Relaxed structures: Ti4AlC2Se

In Ti4AlC2Se, every Se atom was replaced by S or Te. Each began in the structure of Ti4AlC2Se, and the atoms and the lattice relaxed within its symmetry.

Ti4AlC2Se (P-6m2), relaxed in LDA (Quantum ESPRESSO):
{"group": "P-6m2", "cell": {"a": 3.109, "c": 12.468}, "sites": [["Al", "1a", 0, 0, 0], ["C", "2i", "2/3", "1/3", 0.2645], ["Se", "1d", "1/3", "2/3", 0.5], ["Ti", "2g", 0, 0, 0.3547], ["Ti", "2h", "1/3", "2/3", 0.1773]]}

Ti4AlC2Se (P-6m2), relaxed in OFR2 (VASP):
{"group": "P-6m2", "cell": {"a": 3.15, "c": 12.607}, "sites": [["Al", "1a", 0, 0, 0], ["C", "2i", "2/3", "1/3", 0.2647], ["Se", "1d", "1/3", "2/3", 0.5], ["Ti", "2g", 0, 0, 0.3544], ["Ti", "2h", "1/3", "2/3", 0.1768]]}

Ti4AlC2S (P-6m2), relaxed in PBEsol (VASP):
{"group": "P-6m2", "cell": {"a": 3.102, "c": 12.376}, "sites": [["Al", "1a", 0, 0, 0], ["C", "2i", "2/3", "1/3", 0.2705], ["S", "1d", "1/3", "2/3", 0.5], ["Ti", "2g", 0, 0, 0.3636], ["Ti", "2h", "1/3", "2/3", 0.1815]]}

Ti4AlC2S (P-6m2), relaxed in LDA (Quantum ESPRESSO):
{"group": "P-6m2", "cell": {"a": 3.078, "c": 12.26}, "sites": [["Al", "1a", 0, 0, 0], ["C", "2i", "2/3", "1/3", 0.2701], ["S", "1d", "1/3", "2/3", 0.5], ["Ti", "2g", 0, 0, 0.3637], ["Ti", "2h", "1/3", "2/3", 0.1809]]}

Ti4AlC2S (P-6m2), relaxed in OFR2 (VASP):
{"group": "P-6m2", "cell": {"a": 3.119, "c": 12.401}, "sites": [["Al", "1a", 0, 0, 0], ["C", "2i", "2/3", "1/3", 0.2701], ["S", "1d", "1/3", "2/3", 0.5], ["Ti", "2g", 0, 0, 0.3629], ["Ti", "2h", "1/3", "2/3", 0.1803]]}

Ti4AlC2Te (P-6m2), relaxed in PBEsol (VASP):
{"group": "P-6m2", "cell": {"a": 3.178, "c": 12.996}, "sites": [["Al", "1a", 0, 0, 0], ["C", "2i", "2/3", "1/3", 0.2553], ["Te", "1d", "1/3", "2/3", 0.5], ["Ti", "2g", 0, 0, 0.3396], ["Ti", "2h", "1/3", "2/3", 0.1716]]}

Ti4AlC2Te (P-6m2), relaxed in LDA (Quantum ESPRESSO):
{"group": "P-6m2", "cell": {"a": 3.157, "c": 12.883}, "sites": [["Al", "1a", 0, 0, 0], ["C", "2i", "2/3", "1/3", 0.2545], ["Te", "1d", "1/3", "2/3", 0.5], ["Ti", "2g", 0, 0, 0.339], ["Ti", "2h", "1/3", "2/3", 0.1709]]}

Ti4AlC2Te (P-6m2), relaxed in OFR2 (VASP):
{"group": "P-6m2", "cell": {"a": 3.196, "c": 13.009}, "sites": [["Al", "1a", 0, 0, 0], ["C", "2i", "2/3", "1/3", 0.2552], ["Te", "1d", "1/3", "2/3", 0.5], ["Ti", "2g", 0, 0, 0.3398], ["Ti", "2h", "1/3", "2/3", 0.1707]]}

Ti4AlC2Te (P-6m2), held on the lattice of Ti4AlC2Se, relaxed in r2SCAN (VASP):
{"group": "P-6m2", "cell": {"a": 3.164, "c": 12.662}, "sites": [["Al", "1a", 0, 0, 0], ["C", "2i", "2/3", "1/3", 0.2535], ["Te", "1d", "1/3", "2/3", 0.5], ["Ti", "2g", 0, 0, 0.3395], ["Ti", "2h", "1/3", "2/3", 0.1674]]}

Ti4AlC2Te (P-6m2), held on the lattice of Ti4AlC2Se, relaxed in PBEsol (VASP):
{"group": "P-6m2", "cell": {"a": 3.133, "c": 12.592}, "sites": [["Al", "1a", 0, 0, 0], ["C", "2i", "2/3", "1/3", 0.2533], ["Te", "1d", "1/3", "2/3", 0.5], ["Ti", "2g", 0, 0, 0.3397], ["Ti", "2h", "1/3", "2/3", 0.1679]]}

Ti4AlC2Te (P-6m2), held on the lattice of Ti4AlC2Se, relaxed in LDA (Quantum ESPRESSO):
{"group": "P-6m2", "cell": {"a": 3.109, "c": 12.469}, "sites": [["Al", "1a", 0, 0, 0], ["C", "2i", "2/3", "1/3", 0.2524], ["Te", "1d", "1/3", "2/3", 0.5], ["Ti", "2g", 0, 0, 0.339], ["Ti", "2h", "1/3", "2/3", 0.1668]]}

Ti4AlC2Te (P-6m2), held on the lattice of Ti4AlC2Se, relaxed in OFR2 (VASP):
{"group": "P-6m2", "cell": {"a": 3.15, "c": 12.607}, "sites": [["Al", "1a", 0, 0, 0], ["C", "2i", "2/3", "1/3", 0.2533], ["Te", "1d", "1/3", "2/3", 0.5], ["Ti", "2g", 0, 0, 0.3398], ["Ti", "2h", "1/3", "2/3", 0.1671]]}
